Relaxed structures: Mg5Zn2In

In Mg5Zn2In, one In atom in 4 was replaced by Cd, Sn or Au. All runs used one cell of 32 atoms, in which the atoms and the lattice relaxed.

Mg5Zn2In (Fmmm), relaxed in r2SCAN+SOC (doubtful: the k-mesh, or the interpolation on it, may be too coarse):
{"group": "Fmmm", "cell": {"a": 9.911, "b": 10.226, "c": 13.028}, "sites": [["In", "8f", 0.25, 0.25, 0.25], ["Mg", "8e", 0.25, 0.25, 0], ["Mg", "16m", 0, 0.1625, 0.1446], ["Mg", "16n", 0.1646, 0, 0.3537], ["Zn", "8g", 0.1282, 0, 0], ["Zn", "8h", 0, 0.125, 0.5]]}

Mg5Zn2In (Fmmm), relaxed in HSE06 (doubtful: the k-mesh, or the interpolation on it, may be too coarse):
{"group": "Fmmm", "cell": {"a": 9.993, "b": 10.365, "c": 13.099}, "sites": [["In", "8f", 0.25, 0.25, 0.25], ["Mg", "8e", 0.25, 0.25, 0], ["Mg", "16m", 0, 0.1608, 0.1464], ["Mg", "16n", 0.163, 0, 0.3517], ["Zn", "8g", 0.13, 0, 0], ["Zn", "8h", 0, 0.1261, 0.5]]}

Mg5Zn2In (Fmmm), relaxed in HSE12 (doubtful: the k-mesh, or the interpolation on it, may be too coarse):
{"group": "Fmmm", "cell": {"a": 9.992, "b": 10.364, "c": 13.096}, "sites": [["In", "8f", 0.25, 0.25, 0.25], ["Mg", "8e", 0.25, 0.25, 0], ["Mg", "16m", 0, 0.1609, 0.1466], ["Mg", "16n", 0.163, 0, 0.3516], ["Zn", "8g", 0.1298, 0, 0], ["Zn", "8h", 0, 0.126, 0.5]]}

Cd substituting for In in Mg5Zn2In (Fmmm), 1 in 4, relaxed in r2SCAN (doubtful: the k-mesh, or the interpolation on it, may be too coarse):
{"group": "C222", "cell": {"a": 10.184, "b": 13.024, "c": 9.919}, "sites": [["Cd", "2b", 0, 0.5, 0], ["In", "2a", 0, 0, 0], ["In", "2c", 0, 0.5, 0.5], ["In", "2d", 0, 0, 0.5], ["Mg", "4g", 0, 0.2496, 0], ["Mg", "4h", 0, 0.251, 0.5], ["Mg", "8l", 0.0857, 0.3954, 0.7527], ["Mg", "8l", 0.0869, 0.1051, 0.7501], ["Mg", "8l", 0.247, 0.3973, 0.0853], ["Mg", "8l", 0.2498, 0.3955, 0.4156], ["Zn", "4k", 0.25, 0.25, 0.6235], ["Zn", "4k", 0.25, 0.25, 0.8788], ["Zn", "8l", 0.1253, 0.2497, 0.2496]]}

Cd substituting for In in Mg5Zn2In (Fmmm), 1 in 4, relaxed in PBEsol (doubtful: the k-mesh, or the interpolation on it, may be too coarse):
{"group": "C222", "cell": {"a": 10.165, "b": 12.971, "c": 9.893}, "sites": [["Cd", "2b", 0, 0.5, 0], ["In", "2a", 0, 0, 0], ["In", "2c", 0, 0.5, 0.5], ["In", "2d", 0, 0, 0.5], ["Mg", "4g", 0, 0.2496, 0], ["Mg", "4h", 0, 0.2509, 0.5], ["Mg", "8l", 0.0865, 0.3961, 0.7531], ["Mg", "8l", 0.0881, 0.1043, 0.7501], ["Mg", "8l", 0.2465, 0.3982, 0.0862], ["Mg", "8l", 0.2498, 0.3963, 0.4145], ["Zn", "4k", 0.25, 0.25, 0.6227], ["Zn", "4k", 0.25, 0.25, 0.8797], ["Zn", "8l", 0.1245, 0.2495, 0.2496]]}

Cd substituting for In in Mg5Zn2In (Fmmm), 1 in 4, relaxed in HSE06 (doubtful: the k-mesh, or the interpolation on it, may be too coarse):
{"group": "C222", "cell": {"a": 10.299, "b": 13.116, "c": 10.012}, "sites": [["Cd", "2b", 0, 0.5, 0], ["In", "2a", 0, 0, 0], ["In", "2c", 0, 0.5, 0.5], ["In", "2d", 0, 0, 0.5], ["Mg", "4g", 0, 0.2496, 0], ["Mg", "4h", 0, 0.2511, 0.5], ["Mg", "8l", 0.0872, 0.3972, 0.7524], ["Mg", "8l", 0.0883, 0.1033, 0.7501], ["Mg", "8l", 0.2471, 0.3991, 0.0868], ["Mg", "8l", 0.2498, 0.3972, 0.4144], ["Zn", "4k", 0.25, 0.25, 0.6221], ["Zn", "4k", 0.25, 0.25, 0.8804], ["Zn", "8l", 0.124, 0.2497, 0.2497]]}

Cd substituting for In in Mg5Zn2In (Fmmm), 1 in 4, relaxed in HSE12 (doubtful: the k-mesh, or the interpolation on it, may be too coarse):
{"group": "C222", "cell": {"a": 10.298, "b": 13.116, "c": 10.01}, "sites": [["Cd", "2b", 0, 0.5, 0], ["In", "2a", 0, 0, 0], ["In", "2c", 0, 0.5, 0.5], ["In", "2d", 0, 0, 0.5], ["Mg", "4g", 0, 0.2496, 0], ["Mg", "4h", 0, 0.2512, 0.5], ["Mg", "8l", 0.0871, 0.3972, 0.7523], ["Mg", "8l", 0.088, 0.1033, 0.7501], ["Mg", "8l", 0.2473, 0.3992, 0.0866], ["Mg", "8l", 0.2498, 0.3971, 0.4147], ["Zn", "4k", 0.25, 0.25, 0.6224], ["Zn", "4k", 0.25, 0.25, 0.8802], ["Zn", "8l", 0.1243, 0.2498, 0.2497]]}

Sn substituting for In in Mg5Zn2In (Fmmm), 1 in 4, relaxed in r2SCAN (doubtful: the k-mesh, or the interpolation on it, may be too coarse):
{"group": "C222", "cell": {"a": 10.195, "b": 13.153, "c": 9.88}, "sites": [["In", "2a", 0, 0, 0], ["In", "2c", 0, 0.5, 0.5], ["In", "2d", 0, 0, 0.5], ["Mg", "4g", 0, 0.2505, 0], ["Mg", "4h", 0, 0.2494, 0.5], ["Mg", "8l", 0.0867, 0.3929, 0.7491], ["Mg", "8l", 0.0876, 0.1061, 0.7499], ["Mg", "8l", 0.2495, 0.3966, 0.4144], ["Mg", "8l", 0.2497, 0.1057, 0.0832], ["Sn", "2b", 0, 0.5, 0], ["Zn", "4k", 0.25, 0.25, 0.62], ["Zn", "4k", 0.25, 0.25, 0.8764], ["Zn", "8l", 0.1254, 0.2492, 0.2504]]}

Sn substituting for In in Mg5Zn2In (Fmmm), 1 in 4, relaxed in PBEsol (doubtful: the k-mesh, or the interpolation on it, may be too coarse):
{"group": "C222", "cell": {"a": 10.19, "b": 13.083, "c": 9.861}, "sites": [["In", "2a", 0, 0, 0], ["In", "2c", 0, 0.5, 0.5], ["In", "2d", 0, 0, 0.5], ["Mg", "4g", 0, 0.2506, 0], ["Mg", "4h", 0, 0.2494, 0.5], ["Mg", "8l", 0.0879, 0.3936, 0.7488], ["Mg", "8l", 0.0886, 0.1055, 0.7499], ["Mg", "8l", 0.2493, 0.1049, 0.0844], ["Mg", "8l", 0.2495, 0.3972, 0.4136], ["Sn", "2b", 0, 0.5, 0], ["Zn", "4k", 0.25, 0.25, 0.6191], ["Zn", "4k", 0.25, 0.25, 0.8776], ["Zn", "8l", 0.1246, 0.2493, 0.2505]]}

Sn substituting for In in Mg5Zn2In (Fmmm), 1 in 4, relaxed in HSE06 (doubtful: the k-mesh, or the interpolation on it, may be too coarse):
{"group": "C222", "cell": {"a": 10.318, "b": 13.216, "c": 9.965}, "sites": [["In", "2a", 0, 0, 0], ["In", "2c", 0, 0.5, 0.5], ["In", "2d", 0, 0, 0.5], ["Mg", "4g", 0, 0.2508, 0], ["Mg", "4h", 0, 0.2494, 0.5], ["Mg", "8l", 0.0883, 0.3947, 0.7492], ["Mg", "8l", 0.0897, 0.1041, 0.7499], ["Mg", "8l", 0.2492, 0.3986, 0.4126], ["Mg", "8l", 0.2499, 0.3962, 0.0845], ["Sn", "2b", 0, 0.5, 0], ["Zn", "4k", 0.25, 0.25, 0.618], ["Zn", "4k", 0.25, 0.25, 0.8778], ["Zn", "8l", 0.1242, 0.2488, 0.2504]]}

Sn substituting for In in Mg5Zn2In (Fmmm), 1 in 4, relaxed in HSE12 (doubtful: the k-mesh, or the interpolation on it, may be too coarse):
{"group": "C222", "cell": {"a": 10.314, "b": 13.217, "c": 9.964}, "sites": [["In", "2a", 0, 0, 0], ["In", "2c", 0, 0.5, 0.5], ["In", "2d", 0, 0, 0.5], ["Mg", "4g", 0, 0.2508, 0], ["Mg", "4h", 0, 0.2494, 0.5], ["Mg", "8l", 0.0882, 0.3949, 0.7493], ["Mg", "8l", 0.0897, 0.1039, 0.7499], ["Mg", "8l", 0.2491, 0.3988, 0.4125], ["Mg", "8l", 0.2498, 0.3962, 0.0843], ["Sn", "2b", 0, 0.5, 0], ["Zn", "4k", 0.25, 0.25, 0.618], ["Zn", "4k", 0.25, 0.25, 0.8775], ["Zn", "8l", 0.1244, 0.2487, 0.2504]]}

Au substituting for In in Mg5Zn2In (Fmmm), 1 in 4, relaxed in r2SCAN (doubtful: the k-mesh, or the interpolation on it, may be too coarse):
{"group": "C222", "cell": {"a": 10.098, "b": 12.983, "c": 9.907}, "sites": [["Au", "2b", 0, 0.5, 0], ["In", "2a", 0, 0, 0], ["In", "2c", 0, 0.5, 0.5], ["In", "2d", 0, 0, 0.5], ["Mg", "4g", 0, 0.2486, 0], ["Mg", "4h", 0, 0.2516, 0.5], ["Mg", "8l", 0.0796, 0.3971, 0.7626], ["Mg", "8l", 0.0878, 0.104, 0.7502], ["Mg", "8l", 0.2353, 0.3997, 0.0827], ["Mg", "8l", 0.2488, 0.3944, 0.4167], ["Zn", "4k", 0.25, 0.25, 0.6265], ["Zn", "4k", 0.25, 0.25, 0.879], ["Zn", "8l", 0.1261, 0.2461, 0.2484]]}

Au substituting for In in Mg5Zn2In (Fmmm), 1 in 4, relaxed in PBEsol (doubtful: the k-mesh, or the interpolation on it, may be too coarse):
{"group": "C222", "cell": {"a": 10.068, "b": 12.947, "c": 9.886}, "sites": [["Au", "2b", 0, 0.5, 0], ["In", "2a", 0, 0, 0], ["In", "2c", 0, 0.5, 0.5], ["In", "2d", 0, 0, 0.5], ["Mg", "4g", 0, 0.2491, 0], ["Mg", "4h", 0, 0.2516, 0.5], ["Mg", "8l", 0.0805, 0.3979, 0.7624], ["Mg", "8l", 0.089, 0.1031, 0.7503], ["Mg", "8l", 0.2354, 0.4005, 0.0838], ["Mg", "8l", 0.2487, 0.3954, 0.4153], ["Zn", "4k", 0.25, 0.25, 0.6255], ["Zn", "4k", 0.25, 0.25, 0.8797], ["Zn", "8l", 0.1251, 0.2459, 0.2484]]}

Au substituting for In in Mg5Zn2In (Fmmm), 1 in 4, relaxed in r2SCAN+SOC (doubtful: the k-mesh, or the interpolation on it, may be too coarse):
{"group": "C222", "cell": {"a": 10.09, "b": 12.988, "c": 9.9}, "sites": [["Au", "2b", 0, 0.5, 0], ["In", "2a", 0, 0, 0], ["In", "2c", 0, 0.5, 0.5], ["In", "2d", 0, 0, 0.5], ["Mg", "4g", 0, 0.2485, 0], ["Mg", "4h", 0, 0.2515, 0.5], ["Mg", "8l", 0.0791, 0.3972, 0.7631], ["Mg", "8l", 0.0878, 0.104, 0.7502], ["Mg", "8l", 0.2346, 0.3998, 0.0825], ["Mg", "8l", 0.2487, 0.3943, 0.4169], ["Zn", "4k", 0.25, 0.25, 0.6267], ["Zn", "4k", 0.25, 0.25, 0.8789], ["Zn", "8l", 0.1262, 0.2458, 0.2483]]}

Au substituting for In in Mg5Zn2In (Fmmm), 1 in 4, relaxed in HSE06 (doubtful: the k-mesh, or the interpolation on it, may be too coarse):
{"group": "C222", "cell": {"a": 10.214, "b": 13.082, "c": 9.987}, "sites": [["Au", "2b", 0, 0.5, 0], ["In", "2a", 0, 0, 0], ["In", "2c", 0, 0.5, 0.5], ["In", "2d", 0, 0, 0.5], ["Mg", "4g", 0, 0.2485, 0], ["Mg", "4h", 0, 0.2517, 0.5], ["Mg", "8l", 0.0796, 0.3982, 0.7631], ["Mg", "8l", 0.0893, 0.1023, 0.7503], ["Mg", "8l", 0.2338, 0.4013, 0.0838], ["Mg", "8l", 0.2483, 0.3958, 0.4161], ["Zn", "4k", 0.25, 0.25, 0.6256], ["Zn", "4k", 0.25, 0.25, 0.8806], ["Zn", "8l", 0.1251, 0.2452, 0.2484]]}

Au substituting for In in Mg5Zn2In (Fmmm), 1 in 4, relaxed in HSE12 (doubtful: the k-mesh, or the interpolation on it, may be too coarse):
{"group": "C222", "cell": {"a": 10.226, "b": 13.073, "c": 9.982}, "sites": [["Au", "2b", 0, 0.5, 0], ["In", "2a", 0, 0, 0], ["In", "2c", 0, 0.5, 0.5], ["In", "2d", 0, 0, 0.5], ["Mg", "4g", 0, 0.2485, 0], ["Mg", "4h", 0, 0.2518, 0.5], ["Mg", "8l", 0.0793, 0.398, 0.763], ["Mg", "8l", 0.0888, 0.1025, 0.7503], ["Mg", "8l", 0.2338, 0.4013, 0.0835], ["Mg", "8l", 0.2482, 0.3955, 0.4168], ["Zn", "4k", 0.25, 0.25, 0.6259], ["Zn", "4k", 0.25, 0.25, 0.8806], ["Zn", "8l", 0.1255, 0.2453, 0.2485]]}
